Relaxed structures: LaBiO4

In LaBiO4, one O atom in 16 (site 4 of 4) was replaced by F, P or S. All runs used one cell of 24 atoms, in which the atoms and the lattice relaxed.

LaBiO4 (P21/c), relaxed in SG4 (VASP):
{"group": "P2_1/c", "cell": {"a": 7.918, "b": 5.673, "c": 7.975, "beta": 98.55}, "sites": [["Bi", "4e", 0.3381, 0.7297, 0.1884], ["La", "4e", 0.1396, 0.2332, 0.3945], ["O", "4e", 0.1158, 0.5109, 0.1662], ["O", "4e", 0.1598, 0.5039, 0.6246], ["O", "4e", 0.3271, 0.6193, 0.9333], ["O", "4e", 0.4267, 0.098, 0.8093]]}

LaBiO4 (P21/c), relaxed in r2SCAN+D4 (our DFT code):
{"group": "P2_1/c", "cell": {"a": 7.918, "b": 5.691, "c": 7.979, "beta": 98.96}, "sites": [["Bi", "4e", 0.3379, 0.73, 0.1906], ["La", "4e", 0.1428, 0.2326, 0.396], ["O", "4e", 0.1169, 0.5141, 0.1677], ["O", "4e", 0.1628, 0.5042, 0.6258], ["O", "4e", 0.3293, 0.6251, 0.9361], ["O", "4e", 0.43, 0.096, 0.8072]]}

F substituting for O (site 4 of 4) in LaBiO4 (P21/c), 1 in 16, spin-polarized, relaxed in r2SCAN (our DFT code):
24
Lattice="-0.0323 -5.7467 -0.0146 -7.9994 -0.0453 -0.0535 1.1524 -0.0135 -7.9353" pbc="T T T"
O -1.694 -2.197 -7.457
La -0.166 -4.176 -7.133
O -5.626 -0.17 -6.998
O -6.084 -3.061 -6.66
Bi -4.44 -4.345 -6.557
O -2.521 -5.061 -6.442
Bi -1.831 -1.253 -5.461
F -3.853 -2.456 -5.384
O -0.146 -5.733 -5.306
O -0.493 -2.809 -4.969
La -6.219 -1.391 -4.854
O -4.734 -5.115 -4.573
O -2.085 -0.709 -3.399
La -0.69 -4.395 -3.142
O -6.255 -2.949 -3.052
O -6.707 -5.707 -2.728
Bi -4.941 -4.475 -2.555
O -3.11 -3.436 -2.483
O -4.357 -0.56 -1.567
Bi -2.504 -1.555 -1.501
O -0.765 -2.807 -1.324
La -6.765 -1.598 -0.947
O -1.174 -0.041 -0.941
O -5.39 -3.666 -0.61

F substituting for O (site 4 of 4) in LaBiO4 (P21/c), 1 in 16, spin-polarized, relaxed in PBEsol (our DFT code):
24
Lattice="-0.0332 -5.7115 -0.0142 -7.9649 -0.0464 -0.0878 1.1133 -0.0125 -7.9081" pbc="T T T"
O -1.722 -2.223 -7.407
La -0.158 -4.162 -7.099
O -5.691 -0.134 -7.019
O -6.088 -3.002 -6.684
Bi -4.438 -4.311 -6.581
O -2.513 -5.066 -6.459
F -3.864 -2.414 -5.371
Bi -1.847 -1.247 -5.436
O -0.164 -5.684 -5.268
O -0.494 -2.797 -4.948
La -6.227 -1.383 -4.874
O -4.733 -5.109 -4.604
O -2.102 -0.675 -3.386
La -0.685 -4.368 -3.125
O -6.269 -2.933 -3.077
O -6.696 -5.693 -2.765
Bi -4.923 -4.451 -2.587
O -3.076 -3.423 -2.515
O -4.377 -0.567 -1.552
Bi -2.512 -1.556 -1.486
O -0.763 -2.814 -1.303
La -6.766 -1.58 -0.978
O -1.15 -0.05 -0.941
O -5.362 -3.604 -0.656

F substituting for O (site 4 of 4) in LaBiO4 (P21/c), 1 in 16, spin-polarized, relaxed in r2SCAN+D4 (our DFT code):
24
Lattice="-0.0338 -5.7312 -0.0147 -7.9696 -0.0474 -0.0634 1.1382 -0.0132 -7.9132" pbc="T T T"
O -1.715 -2.203 -7.436
La -0.168 -4.167 -7.113
O -5.623 -0.159 -6.99
O -6.065 -3.045 -6.653
Bi -4.427 -4.33 -6.551
O -2.513 -5.05 -6.441
F -3.847 -2.456 -5.36
Bi -1.836 -1.25 -5.445
O -0.156 -5.715 -5.287
O -0.495 -2.799 -4.956
La -6.204 -1.388 -4.848
O -4.71 -5.109 -4.572
O -2.093 -0.704 -3.388
La -0.694 -4.382 -3.136
O -6.238 -2.945 -3.056
O -6.686 -5.696 -2.734
Bi -4.923 -4.467 -2.56
O -3.097 -3.427 -2.49
O -4.348 -0.557 -1.556
Bi -2.502 -1.556 -1.495
O -0.765 -2.805 -1.316
La -6.745 -1.592 -0.952
O -1.167 -0.049 -0.937
O -5.365 -3.652 -0.622

S substituting for O (site 4 of 4) in LaBiO4 (P21/c), 1 in 16, relaxed in r2SCAN (our DFT code):
24
Lattice="-0.0061 -5.7782 -0.0232 -8.1508 -0.009 0.0739 1.3012 -0.0308 -7.9333" pbc="T T T"
O -1.464 -2.071 -7.457
La -0.149 -4.111 -7.222
O -5.539 -0.288 -6.857
O -6.171 -3.15 -6.594
O -2.484 -5.223 -6.497
Bi -4.459 -4.416 -6.44
Bi -1.714 -1.176 -5.525
O -0.073 -5.682 -5.367
O -0.378 -2.703 -5.007
S -3.621 -2.601 -4.902
La -6.362 -1.386 -4.754
O -4.832 -5.193 -4.426
O -1.958 -0.624 -3.449
La -0.589 -4.369 -3.156
O -6.345 -2.973 -2.95
O -6.8 -5.719 -2.586
Bi -5.009 -4.497 -2.437
O -3.13 -3.515 -2.095
Bi -2.479 -1.471 -1.553
O -4.386 -0.608 -1.599
O -0.746 -2.719 -1.405
O -1.191 -5.731 -0.993
La -6.838 -1.625 -0.837
O -5.556 -3.747 -0.505

S substituting for O (site 4 of 4) in LaBiO4 (P21/c), 1 in 16, relaxed in PBEsol (our DFT code):
24
Lattice="-0.0064 -5.7405 -0.021 -8.1154 -0.0092 0.0331 1.256 -0.0277 -7.9097" pbc="T T T"
O -1.52 -2.096 -7.429
La -0.159 -4.083 -7.19
O -5.553 -0.282 -6.875
O -6.18 -3.096 -6.615
O -2.471 -5.168 -6.528
Bi -4.456 -4.368 -6.467
Bi -1.748 -1.162 -5.506
O -0.095 -5.631 -5.34
O -0.399 -2.693 -4.992
S -3.652 -2.591 -4.865
La -6.371 -1.374 -4.786
O -4.821 -5.183 -4.46
O -1.972 -0.593 -3.431
La -0.583 -4.337 -3.142
O -6.354 -2.949 -2.989
O -6.79 -5.695 -2.633
Bi -4.993 -4.468 -2.475
O -3.094 -3.507 -2.126
O -4.407 -0.618 -1.601
Bi -2.484 -1.464 -1.54
O -0.745 -2.723 -1.386
O -1.161 -5.703 -0.98
La -6.837 -1.599 -0.88
O -5.551 -3.687 -0.557

S substituting for O (site 4 of 4) in LaBiO4 (P21/c), 1 in 16, relaxed in SG4 (VASP):
24
Lattice="-0.004 -5.7385 -0.0209 -8.1153 -0.006 0.0332 1.2561 -0.028 -7.9093" pbc="T T T"
O -1.52 -2.096 -7.428
La -0.16 -4.08 -7.19
O -5.545 -0.288 -6.873
O -6.182 -3.095 -6.612
O -2.467 -5.161 -6.526
Bi -4.455 -4.363 -6.464
Bi -1.75 -1.161 -5.505
O -0.09 -5.629 -5.342
O -0.399 -2.694 -4.989
S -3.654 -2.588 -4.865
La -6.372 -1.371 -4.788
O -4.819 -5.183 -4.461
O -1.968 -0.588 -3.431
La -0.578 -4.334 -3.142
O -6.354 -2.944 -2.991
O -6.79 -5.691 -2.634
Bi -4.991 -4.463 -2.477
O -3.089 -3.506 -2.122
O -4.408 -0.618 -1.604
Bi -2.482 -1.462 -1.541
O -0.741 -2.721 -1.386
O -1.158 -5.696 -0.977
La -6.835 -1.595 -0.88
O -5.556 -3.682 -0.558

S substituting for O (site 4 of 4) in LaBiO4 (P21/c), 1 in 16, relaxed in r2SCAN+D4 (our DFT code):
24
Lattice="-0.0095 -5.7624 -0.0224 -8.1217 -0.0138 0.0656 1.2886 -0.0289 -7.9099" pbc="T T T"
O -1.482 -2.075 -7.436
La -0.15 -4.103 -7.201
O -5.54 -0.275 -6.847
O -6.155 -3.132 -6.581
O -2.481 -5.21 -6.493
Bi -4.448 -4.4 -6.429
Bi -1.72 -1.173 -5.51
O -0.085 -5.664 -5.349
O -0.385 -2.696 -4.991
S -3.619 -2.594 -4.886
La -6.347 -1.382 -4.746
O -4.807 -5.188 -4.42
O -1.962 -0.621 -3.438
La -0.594 -4.356 -3.148
O -6.325 -2.969 -2.952
O -6.782 -5.706 -2.589
Bi -4.992 -4.489 -2.438
O -3.115 -3.514 -2.096
O -4.378 -0.613 -1.593
Bi -2.475 -1.473 -1.547
O -0.743 -2.715 -1.398
O -1.186 -5.725 -0.985
La -6.816 -1.619 -0.839
O -5.532 -3.735 -0.511

S substituting for O (site 4 of 4) in LaBiO4 (P21/c), 1 in 16, relaxed in HSE06 (our DFT code):
24
Lattice="0.0194 -5.751 -0.0234 -8.1432 0.0269 0.089 1.3151 -0.0369 -7.8985" pbc="T T T"
O -1.424 -2.026 -7.429
La -0.146 -4.074 -7.187
O -5.483 -0.299 -6.81
O -6.137 -3.15 -6.55
O -2.461 -5.191 -6.417
Bi -4.425 -4.391 -6.392
Bi -1.692 -1.168 -5.5
O -0.036 -5.663 -5.351
O -0.371 -2.687 -4.98
S -3.608 -2.558 -4.908
La -6.343 -1.359 -4.721
O -4.81 -5.136 -4.382
O -1.946 -0.624 -3.442
La -0.552 -4.357 -3.129
O -6.308 -2.944 -2.918
O -6.755 -5.672 -2.544
Bi -4.984 -4.457 -2.41
O -3.146 -3.443 -2.101
Bi -2.463 -1.443 -1.555
O -4.346 -0.567 -1.591
O -0.739 -2.671 -1.406
O -1.21 -5.653 -1.003
La -6.787 -1.621 -0.815
O -5.513 -3.728 -0.478
